Crystal record: Pb3Cd2Te5 (C2/m)

The starting structure is that of PbTe (Fm-3m), with 2/5 of the Pb replaced by Cd in one ordered arrangement.

PBEsol: plane-wave DFT (GPAW), gave the structure
PET-OMAD-S: machine-learned potential, relaxed for itself
r2SCAN: meta-GGA DFT (GPAW), at the PBEsol geometry

Computing times, on virtual CPUs of a shared server
Method | k-points | One run
PBEsol (GPAW) | 6×6×6 | 4.8 min on 8 CPUs
r2SCAN (GPAW) | 6×6×6 | 15 min on 8 CPUs
PET-OMAD-S | n/a | under 1 s on 1 CPU
One run is the wall time to compute the 10-atom cell from scratch, at fixed geometry with those k-points, plus any analysis of its bands, orbitals and charges, which differs between methods.

Spin-orbit coupling is left out of the properties listed below, though the crystal holds Pb and Te.

The crystal is monoclinic (C2/m). Its primitive cell in extended XYZ format, in Å:
10
Lattice="0 -4.4299 0 -7.2992 2.215 -0.037 -2.0385 2.215 -9.4483" pbc="T T T"
Cd -8.06 2.215 -6.673
Cd -1.277 -2.215 -2.812
Te -6.821 2.215 -3.863
Te -6.202 0 -7.522
Te -3.136 0 -1.963
Te -2.516 -2.215 -5.622
Te 0 -2.215 0
Pb -5.285 -2.215 -1.042
Pb -4.669 0 -4.743
Pb -4.052 2.215 -8.443

Cd has 6 Te at 3.00 to 3.09 Å.

At 0 K, local-orbital PBE in the program CP2K finds no imaginary vibration at the zone centre.

Band gap (eV): PBEsol gives 0.00, r2SCAN gives 0.25
Formation energy (eV/atom): PBEsol gives −0.311, PET-OMAD-S gives −0.325
Volume per atom (Å³): PBEsol gives 30.52, PET-OMAD-S gives 30.63
Bulk modulus (GPa): PET-OMAD-S gives 44
Highest TO phonon at Γ (cm⁻¹): PET-OMAD-S gives 112

It has no band gap in PBEsol. Local-orbital PBE in the program CP2K disagrees on the volume per atom, giving 32.85 Å³.